Relaxed structures: Fe3Ni2

Films of Fe3Ni2 with (0001) faces were cut to different thicknesses. Each has the bulk's composition, and bare surfaces. Indices refer to the conventional cell of the ordered crystal (R-3m). On the cubic axes of the simpler crystal in which Fe and Ni aren't told apart, (0001) is of the type {111}. The in-plane lattice was held at the bulk's, and all atoms relaxed.

The (0001) surface of Fe3Ni2 (R-3m), 4.1 Å film, spin-polarized, relaxed in PBE (GPAW):
5
Lattice="4.0405 0 0 -2.0202 3.4992 0 0 0 16.3574" pbc="T T F"
Ni 0 2.333 6.801
Fe 0 0 7.246
Fe 2.02 1.166 8.179
Fe 0 2.333 9.111
Ni 0 0 9.557

The (0001) surface of Fe3Ni2 (R-3m), 8.2 Å film, spin-polarized, relaxed in PBE (GPAW):
10
Lattice="4.0405 0 0 -2.0202 3.4992 0 0 0 20.4593" pbc="T T F"
Fe 0 0 6.666
Ni 0 2.333 7.523
Fe 2.02 1.166 7.976
Ni 0 0 8.987
Fe 0 2.333 9.957
Fe 2.02 1.166 10.503
Ni 0 0 11.473
Fe 0 2.333 12.483
Ni 2.02 1.166 12.936
Fe 0 0 13.794

The (0001) surface of Fe3Ni2 (R-3m), 12.3 Å film, spin-polarized, relaxed in PBE (GPAW):
15
Lattice="4.0405 0 0 -2.0202 3.4992 0 0 0 24.5612" pbc="T T F"
Fe 0 0 6.685
Ni 0 2.333 7.475
Fe 2.02 1.166 7.984
Ni 0 0 9.014
Fe 0 2.333 9.873
Fe 2.02 1.166 10.546
Ni 0 0 11.537
Fe 0 2.333 12.281
Ni 2.02 1.166 13.024
Fe 0 0 14.015
Fe 0 2.333 14.688
Ni 2.02 1.166 15.547
Fe 0 0 16.577
Ni 0 2.333 17.086
Fe 2.02 1.166 17.876
